Relaxed structures: InAl5N6

In InAl5N6, one N atom in 18 (site 1 of 6) was replaced by C or O. All runs used one cell of 36 atoms, in which the atoms and the lattice relaxed.

C substituting for N (site 1 of 6) in InAl5N6 (Cm), 1 in 18, spin-polarized, relaxed in r2SCAN (VASP):
36
Lattice="-5.853 -4.7785 -0.0199 -5.853 4.7785 -0.0199 1.8631 0 -7.2569" pbc="T T T"
N -2.992 -3.217 -6.77
C -3.059 0 -6.76
N -2.992 3.217 -6.77
Al -3.052 -1.663 -5.651
Al -8.917 0 -5.678
Al -3.052 1.663 -5.651
In -5.812 -3.183 -5.258
In -5.784 0 -5.296
In -5.812 3.183 -5.258
N -10.475 0 -4.668
N -4.612 -1.596 -4.641
N -4.612 1.596 -4.641
N -7.657 0 -4.251
N -1.813 -1.604 -4.207
N -1.813 1.604 -4.207
Al -7.695 -1.588 -3.193
Al -1.836 0 -3.173
Al -7.695 1.588 -3.193
Al -4.459 -1.588 -2.79
Al -10.309 0 -2.82
Al -4.459 1.588 -2.79
N -3.544 -3.183 -2.294
N -3.538 0 -2.262
N -3.544 3.183 -2.294
N -6.203 -1.596 -1.976
N -6.203 1.596 -1.976
N -0.342 0 -1.932
Al -6.256 -3.176 -0.887
Al -6.341 0 -0.909
Al -6.256 3.176 -0.887
Al -9.037 -1.592 -0.488
Al -9.037 1.592 -0.488
Al -3.083 0 -0.445
N -2.16 -1.614 -0.088
N -8.086 0 -0.127
N -2.16 1.614 -0.088

C substituting for N (site 1 of 6) in InAl5N6 (Cm), 1 in 18, spin-polarized, relaxed in PBE (VASP):
36
Lattice="-5.8983 -4.8151 -0.0168 -5.8983 4.8151 -0.0168 1.8816 0 -7.3175" pbc="T T T"
N -3.01 -3.241 -6.823
C -3.073 0 -6.813
N -3.01 3.241 -6.823
Al -3.074 -1.669 -5.699
Al -8.982 0 -5.721
Al -3.074 1.669 -5.699
In -5.86 -3.21 -5.301
In -5.827 0 -5.336
In -5.86 3.21 -5.301
N -4.648 -1.612 -4.676
N -10.554 0 -4.701
N -4.648 1.612 -4.676
N -7.716 0 -4.28
N -1.828 -1.616 -4.238
N -1.828 1.616 -4.238
Al -7.752 -1.599 -3.213
Al -1.845 0 -3.197
Al -7.752 1.599 -3.213
Al -4.492 -1.603 -2.81
Al -10.388 0 -2.838
Al -4.492 1.603 -2.81
N -3.569 -3.208 -2.311
N -3.565 0 -2.284
N -3.569 3.208 -2.311
N -6.249 -1.609 -1.987
N -6.249 1.609 -1.987
N -0.341 0 -1.947
Al -6.303 -3.2 -0.889
Al -6.379 0 -0.907
Al -6.303 3.2 -0.889
Al -9.106 -1.604 -0.486
Al -9.106 1.604 -0.486
Al -3.119 0 -0.446
N -2.177 -1.624 -0.092
N -8.145 0 -0.125
N -2.177 1.624 -0.092

O substituting for N (site 1 of 6) in InAl5N6 (Cm), 1 in 18, relaxed in r2SCAN (VASP):
36
Lattice="-5.8604 -4.7524 0.0109 -5.8604 4.7524 0.0109 1.9042 0 -7.3067" pbc="T T T"
N -2.951 -3.157 -6.788
O -2.946 0 -6.788
N -2.951 3.157 -6.788
Al -3.042 -1.641 -5.622
Al -8.906 0 -5.647
Al -3.042 1.641 -5.622
In -5.815 -3.179 -5.276
In -5.821 0 -5.275
In -5.815 3.179 -5.276
N -4.6 -1.579 -4.66
N -4.6 1.579 -4.66
N -10.45 0 -4.636
N -1.811 -1.582 -4.206
N -7.664 0 -4.207
N -1.811 1.582 -4.206
Al -7.698 -1.582 -3.153
Al -1.832 0 -3.158
Al -7.698 1.582 -3.153
Al -4.439 -1.586 -2.804
Al -10.308 0 -2.789
Al -4.439 1.586 -2.804
N -3.535 -3.17 -2.281
N -3.542 0 -2.263
N -3.535 3.17 -2.281
N -6.171 -1.58 -1.935
N -0.32 0 -1.941
N -6.171 1.58 -1.935
Al -6.266 -3.166 -0.859
Al -6.327 0 -0.911
Al -6.266 3.166 -0.859
Al -3.097 0 -0.469
Al -9.033 -1.585 -0.445
Al -9.033 1.585 -0.445
N -2.174 -1.593 -0.113
N -8.037 0 -0.096
N -2.174 1.593 -0.113

O substituting for N (site 1 of 6) in InAl5N6 (Cm), 1 in 18, relaxed in PBE (VASP):
36
Lattice="-5.9092 -4.793 0.0109 -5.9092 4.793 0.0109 1.9199 0 -7.3629" pbc="T T T"
N -2.976 -3.185 -6.841
O -2.964 0 -6.839
N -2.976 3.185 -6.841
Al -3.067 -1.657 -5.667
Al -8.981 0 -5.693
Al -3.067 1.657 -5.667
In -5.862 -3.202 -5.314
In -5.869 0 -5.316
In -5.862 3.202 -5.314
N -4.637 -1.591 -4.694
N -10.541 0 -4.674
N -4.637 1.591 -4.694
N -1.825 -1.596 -4.241
N -7.73 0 -4.241
N -1.825 1.596 -4.241
Al -7.762 -1.596 -3.178
Al -1.846 0 -3.184
Al -7.762 1.596 -3.178
Al -4.477 -1.599 -2.824
Al -10.394 0 -2.81
Al -4.477 1.599 -2.824
N -3.564 -3.197 -2.299
N -3.569 0 -2.283
N -3.564 3.197 -2.299
N -0.323 0 -1.955
N -6.224 -1.595 -1.95
N -6.224 1.595 -1.95
Al -6.319 -3.193 -0.864
Al -6.385 0 -0.921
Al -6.319 3.193 -0.864
Al -3.122 0 -0.475
Al -9.109 -1.599 -0.447
Al -9.109 1.599 -0.447
N -2.193 -1.605 -0.109
N -8.107 0 -0.098
N -2.193 1.605 -0.109
